Relaxed structures: Au2InAl3

One point defect at a time was put into Au2InAl3: Au-on-In antisite; Au interstitial. The perfect cell has 24 atoms. Its lattice was held, and the atoms relaxed.

A neutral Au-on-In antisite in Au2InAl3 (P-4m2), 24-atom cell, relaxed in r2SCAN:
{"group": "I-4m2", "cell": {"a": 8.719, "c": 12.259}, "sites": [["Al", "2c", 0, 0.5, 0.25], ["Al", "2d", 0, 0.5, 0.75], ["Al", "4e", 0, 0, 0.2439], ["Al", "8g", 0.2409, 0.2409, 0], ["Al", "8h", 0.2487, 0.2513, 0.25], ["Au", "2a", 0, 0, 0], ["Au", "8i", 0, 0.2494, 0.3647], ["Au", "8i", 0, 0.254, 0.8626], ["In", "2b", 0, 0, 0.5], ["In", "4f", 0, 0.5, 0.0014]]}

A neutral Au-on-In antisite in Au2InAl3 (P-4m2), 24-atom cell, relaxed in PBEsol:
{"group": "I-4m2", "cell": {"a": 8.697, "c": 12.232}, "sites": [["Al", "2c", 0, 0.5, 0.25], ["Al", "2d", 0, 0.5, 0.75], ["Al", "4e", 0, 0, 0.2434], ["Al", "8g", 0.2403, 0.2403, 0], ["Al", "8h", 0.2488, 0.2512, 0.75], ["Au", "2a", 0, 0, 0], ["Au", "8i", 0, 0.2492, 0.6351], ["Au", "8i", 0, 0.2539, 0.1371], ["In", "2b", 0, 0, 0.5], ["In", "4f", 0, 0.5, 0.5014]]}

A neutral Au interstitial in Au2InAl3 (P-4m2), 24-atom cell, relaxed in r2SCAN:
25
Lattice="0 8.7188 0 -8.7188 0 0 4.3594 -4.3594 6.1293" pbc="T T T"
Al -6.54 2.18 0.025
Al -2.179 2.18 0.025
In 0 0.101 0.075
In 0 4.258 0.075
Al -6.504 6.539 0.055
Al -2.215 6.539 0.055
Au -4.359 2.18 1.584
Au -4.359 6.539 1.608
Au 0 2.18 1.733
Au 0 6.539 1.694
Al -4.359 -0.08 3.011
Al -2.13 2.18 3.037
Al 2.13 2.18 3.037
Al -4.359 4.439 3.011
Al -6.518 6.539 3.028
Al -2.201 6.539 3.028
Al 0 -0.01 3.087
Al 0 4.369 3.087
Au -2.174 -0.062 4.472
Au 2.174 -0.062 4.472
Au -4.359 2.18 4.533
Au -2.174 4.421 4.472
Au 2.174 4.421 4.472
In 0 0.011 6.107
In 0 4.348 6.107

A neutral Au interstitial in Au2InAl3 (P-4m2), 24-atom cell, relaxed in PBEsol:
25
Lattice="0 8.6969 0 -8.6969 0 0 4.3485 -4.3485 6.116" pbc="T T T"
Al -6.522 2.174 0.022
Al -2.175 2.174 0.022
In 0 0.103 0.076
In 0 4.245 0.076
Al -6.487 6.523 0.053
Al -2.21 6.523 0.053
Au -4.348 2.174 1.585
Au -4.348 6.523 1.599
Au 0 2.174 1.733
Au 0 6.523 1.682
Al -4.348 -0.079 3.003
Al -2.127 2.174 3.033
Al 2.127 2.174 3.033
Al -4.348 4.428 3.003
Al -6.504 6.523 3.023
Al -2.193 6.523 3.023
Al 0 -0.015 3.084
Al 0 4.363 3.084
Au -2.174 -0.058 4.464
Au 2.174 -0.058 4.464
Au -4.348 2.174 4.526
Au -2.174 4.406 4.464
Au 2.174 4.406 4.464
In 0 0.007 6.091
In 0 4.342 6.091
